Relaxed structures: NbSe2Br2

Sheets with different numbers of (001) layers were taken from layered NbSe2Br2, stacked as in the bulk. Each sheet stands free in vacuum, and its atoms and in-plane lattice relaxed.

NbSe2Br2 (P-1), relaxed in PBE+D3(BJ) (GPAW):
{"group": "P-1", "cell": {"a": 6.617, "b": 6.704, "c": 7.303, "alpha": 67.61, "beta": 67.89, "gamma": 60.47}, "sites": [["Br", "2i", 0.1728, 0.4786, 0.7676], ["Br", "2i", 0.4167, 0.3496, 0.2331], ["Nb", "2i", 0.1245, 0.7482, 0.0006], ["Se", "2i", 0.0816, 0.0926, 0.6672], ["Se", "2i", 0.2615, 0.9611, 0.1359]]}

A sheet of NbSe2Br2 (P-1), 1 layer, relaxed in PBE+D3(BJ) (GPAW):
10
Lattice="6.617 -0.0025 0 -3.3063 5.8256 0 0 0 17.3747" pbc="T T F"
Se 6.535 -0.002 6.501
Br 2.069 2.418 7.145
Br -1.239 3.406 7.145
Se 4.638 -0.002 7.808
Nb 0.001 1.471 8.687
Nb 3.31 4.352 8.687
Se 1.979 -0.001 9.567
Br 4.55 2.417 10.229
Br 1.242 3.405 10.229
Se 0.082 0 10.874

A sheet of NbSe2Br2 (P-1), 2 layers, relaxed in PBE+D3(BJ) (GPAW):
20
Lattice="6.616 -0.001 0 -3.3045 5.8276 0 0 0 23.9479" pbc="T T F"
Se 6.532 0 6.479
Br 2.066 2.415 7.128
Br -1.239 3.408 7.125
Se 1.33 5.823 7.786
Nb -0.005 1.467 8.667
Nb 3.312 4.356 8.663
Se 1.972 0 9.557
Br 4.532 2.41 10.195
Br 1.245 3.403 10.203
Se -3.236 5.823 10.853
Se -0.624 4.193 13.095
Br 4.815 0.786 13.745
Br 1.529 1.778 13.753
Se 4.089 4.189 14.391
Nb -0.55 2.722 15.281
Nb -0.555 5.66 15.285
Se 1.427 4.193 16.162
Br 0.683 0.781 16.823
Br 3.994 1.774 16.82
Se -0.471 4.188 17.469
